Relaxed structures: KNaSmTaO5

Films of KNaSmTaO5 with (100) faces were cut to different thicknesses. Each has the bulk's composition, and bare surfaces. The in-plane lattice was held at the bulk's, and all atoms relaxed.

KNaSmTaO5 (P4/nmm), spin-polarized, relaxed in PBEsol:
{"group": "P4/nmm", "origin": 2, "cell": {"a": 5.656, "c": 8.241}, "sites": [["K", "2a", 0.25, 0.75, 0], ["Na", "2c", 0.25, 0.25, 0.7585], ["O", "2c", 0.25, 0.25, 0.0358], ["O", "8j", 0.0179, 0.0179, 0.332], ["Sm", "2b", 0.25, 0.75, 0.5], ["Ta", "2c", 0.25, 0.25, 0.2602]]}

KNaSmTaO5 (P4/nmm), spin-polarized, relaxed in r2SCAN:
{"group": "P4/nmm", "origin": 2, "cell": {"a": 5.685, "c": 8.232}, "sites": [["K", "2a", 0.25, 0.75, 0], ["Na", "2c", 0.25, 0.25, 0.7586], ["O", "2c", 0.25, 0.25, 0.0349], ["O", "8j", 0.0186, 0.0186, 0.3301], ["Sm", "2b", 0.25, 0.75, 0.5], ["Ta", "2c", 0.25, 0.25, 0.2589]]}

The (100) surface of KNaSmTaO5 (P4/nmm), 5.7 Å film, spin-polarized, relaxed in PBEsol:
18
Lattice="5.656 0 0 0 8.2415 0 0 0 18.4534" pbc="T T F"
O 1.38 2.524 6.932
O 4.276 2.524 6.932
K 2.828 0.261 7.566
Na 0 6.351 7.605
Ta 0 2.031 8.105
Sm 2.828 3.74 8.103
O 0 0.195 8.158
O 1.537 5.516 8.91
O 4.119 5.516 8.91
O 1.291 2.726 9.543
O 4.365 2.726 9.543
Ta 2.828 6.21 10.349
O 2.828 8.046 10.296
Sm 0 4.502 10.351
Na 2.828 1.891 10.848
K 0 7.98 10.888
O 1.448 5.718 11.522
O 4.208 5.718 11.522

The (100) surface of KNaSmTaO5 (P4/nmm), 5.7 Å film, spin-polarized, relaxed in r2SCAN:
18
Lattice="5.6848 0 0 0 8.2327 0 0 0 18.4534" pbc="T T F"
O 1.376 2.523 6.925
O 4.309 2.523 6.925
K 2.842 0.235 7.554
Na 0 6.345 7.613
Ta 0 2.029 8.104
Sm 2.842 3.739 8.072
O 0 0.198 8.156
O 1.544 5.521 8.91
O 4.141 5.521 8.91
O 1.298 2.712 9.543
O 4.386 2.712 9.543
Ta 2.842 6.204 10.349
O 2.842 8.035 10.297
Sm 0 4.494 10.381
Na 2.842 1.887 10.84
K 0 7.998 10.899
O 1.466 5.709 11.528
O 4.218 5.709 11.528

The (100) surface of KNaSmTaO5 (P4/nmm), 8.5 Å film, spin-polarized, relaxed in r2SCAN (doubtful: the cells may differ in a second way, such as a distortion that only some of them made, so their differences needn't come from the stated change):
27
Lattice="5.6848 0 0 0 8.2327 0 0 0 21.2813" pbc="T T F"
K 2.842 0.889 5.91
O 1.375 2.886 6.584
O 4.31 2.886 6.584
O 0 0.293 7.318
Ta 0 2.111 7.648
Sm 2.842 3.779 8.042
Na 0 6.447 8.093
O 1.283 2.486 9.159
O 4.402 2.486 9.159
O 1.523 5.339 9.315
O 4.162 5.339 9.315
K 0 0.35 10.641
Na 2.842 1.704 10.641
Sm 0 3.915 10.641
Ta 2.842 5.968 10.641
O 2.842 7.771 10.641
O 1.523 5.339 11.966
O 4.162 5.339 11.966
O 1.283 2.486 12.123
O 4.402 2.486 12.123
Sm 2.842 3.779 13.239
Na 0 6.447 13.189
Ta 0 2.111 13.634
O 0 0.293 13.963
O 1.375 2.886 14.698
O 4.31 2.886 14.698
K 2.842 0.889 15.371

The (100) surface of KNaSmTaO5 (P4/nmm), 11.3 Å film, spin-polarized, relaxed in PBEsol (doubtful: the cells may differ in a second way, such as a distortion that only some of them made, so their differences needn't come from the stated change):
36
Lattice="5.656 0 0 0 8.2415 0 0 0 24.1093" pbc="T T F"
K 2.828 1.014 5.978
O 1.374 2.976 6.634
O 4.282 2.976 6.634
O 0 0.399 7.402
Ta 0 2.221 7.713
Na 0 6.505 7.988
Sm 2.828 3.875 8.097
O 1.276 2.629 9.221
O 4.38 2.629 9.221
O 1.51 5.471 9.262
O 4.146 5.471 9.262
K 0 0.306 10.589
Ta 2.828 6.105 10.595
Na 2.828 1.902 10.727
Sm 0 4.097 10.655
O 2.828 7.929 10.728
O 1.523 5.497 11.896
O 4.133 5.497 11.896
O 1.305 2.744 12.213
O 4.351 2.744 12.213
O 0 0.313 13.382
Na 0 6.34 13.383
Ta 0 2.137 13.514
Sm 2.828 4.145 13.455
K 2.828 7.935 13.52
O 1.318 2.77 14.847
O 4.338 2.77 14.847
O 1.552 5.612 14.889
O 4.104 5.612 14.889
Sm 0 4.366 16.012
Na 2.828 1.737 16.121
Ta 2.828 6.02 16.396
O 2.828 7.842 16.707
O 1.454 5.265 17.476
O 4.202 5.265 17.476
K 0 7.228 18.132

The (100) surface of KNaSmTaO5 (P4/nmm), 11.3 Å film, spin-polarized, relaxed in r2SCAN (doubtful: the cells may differ in a second way, such as a distortion that only some of them made, so their differences needn't come from the stated change):
36
Lattice="5.6848 0 0 0 8.2327 0 0 0 24.1093" pbc="T T F"
K 2.842 0.965 5.994
O 1.371 2.975 6.62
O 4.314 2.975 6.62
O 0 0.4 7.39
Ta 0 2.22 7.705
Na 0 6.504 7.98
Sm 2.842 3.887 8.052
O 1.284 2.615 9.209
O 4.401 2.615 9.209
O 1.519 5.487 9.247
O 4.165 5.487 9.247
K 0 0.289 10.579
Ta 2.842 6.111 10.581
Na 2.842 1.906 10.716
Sm 0 4.087 10.653
O 2.842 7.929 10.715
O 1.536 5.502 11.886
O 4.149 5.502 11.886
O 1.307 2.731 12.224
O 4.378 2.731 12.224
O 0 0.304 13.395
Na 0 6.327 13.394
Ta 0 2.121 13.528
Sm 2.842 4.146 13.456
K 2.842 7.944 13.53
O 1.323 2.745 14.862
O 4.362 2.745 14.862
O 1.558 5.617 14.9
O 4.127 5.617 14.9
Na 2.842 1.729 16.129
Sm 0 4.345 16.057
Ta 2.842 6.013 16.404
O 2.842 7.833 16.719
O 1.472 5.258 17.49
O 4.213 5.258 17.49
K 0 7.268 18.115
